Relaxed structures: Sc3InN4

A uniaxial stress strained Sc3InN4 along [1-100]. Positive strain is tensile. Indices refer to the conventional cell of the ordered crystal (R-3m). On the cubic axes of the simpler crystal in which Sc and In aren't told apart, [1-100] is of the type <211>. The atoms and the rest of the lattice relaxed, so that the only stress is the imposed one.

Sc3InN4 (R-3m), -1.5% uniaxial strain along [1-100], relaxed in PBE (Quantum ESPRESSO):
{"group": "C2/m", "cell": {"a": 5.518, "b": 3.247, "c": 10.66, "beta": 100.11}, "sites": [["In", "2a", 0, 0, 0], ["N", "4i", 0.1233, 0.5, 0.8673], ["N", "4i", 0.1252, 0, 0.3762], ["Sc", "2d", 0, 0.5, 0.5], ["Sc", "4i", 0.249, 0, 0.748]]}

Sc3InN4 (R-3m), -0.75% uniaxial strain along [1-100], relaxed in PBE (Quantum ESPRESSO):
{"group": "C2/m", "cell": {"a": 5.56, "b": 3.24, "c": 10.645, "beta": 100.13}, "sites": [["In", "2a", 0, 0, 0], ["N", "4i", 0.1229, 0.5, 0.8673], ["N", "4i", 0.1253, 0, 0.3762], ["Sc", "2d", 0, 0.5, 0.5], ["Sc", "4i", 0.2492, 0, 0.7481]]}

Sc3InN4 (R-3m), +0.75% uniaxial strain along [1-100], relaxed in PBE (Quantum ESPRESSO):
{"group": "C2/m", "cell": {"a": 5.644, "b": 3.229, "c": 10.615, "beta": 100.08}, "sites": [["In", "2a", 0, 0, 0], ["N", "4i", 0.1219, 0.5, 0.8673], ["N", "4i", 0.1255, 0, 0.3762], ["Sc", "2d", 0, 0.5, 0.5], ["Sc", "4i", 0.2496, 0, 0.7481]]}

Sc3InN4 (R-3m), +1.5% uniaxial strain along [1-100], relaxed in PBE (Quantum ESPRESSO):
{"group": "C2/m", "cell": {"a": 5.686, "b": 3.223, "c": 10.6, "beta": 100.01}, "sites": [["In", "2a", 0, 0, 0], ["N", "4i", 0.1214, 0.5, 0.8673], ["N", "4i", 0.1257, 0, 0.3762], ["Sc", "2d", 0, 0.5, 0.5], ["Sc", "4i", 0.2499, 0, 0.7482]]}

Sc3InN4 (R-3m), +1.5% uniaxial strain along [1-100], other dimensions held, relaxed in PBE (Quantum ESPRESSO):
{"group": "C2/m", "cell": {"a": 5.686, "b": 3.234, "c": 10.635, "beta": 100.27}, "sites": [["In", "2a", 0, 0, 0], ["N", "4i", 0.1223, 0.5, 0.8673], ["N", "4i", 0.1254, 0, 0.3762], ["Sc", "2d", 0, 0.5, 0.5], ["Sc", "4i", 0.2497, 0.5, 0.2518]]}
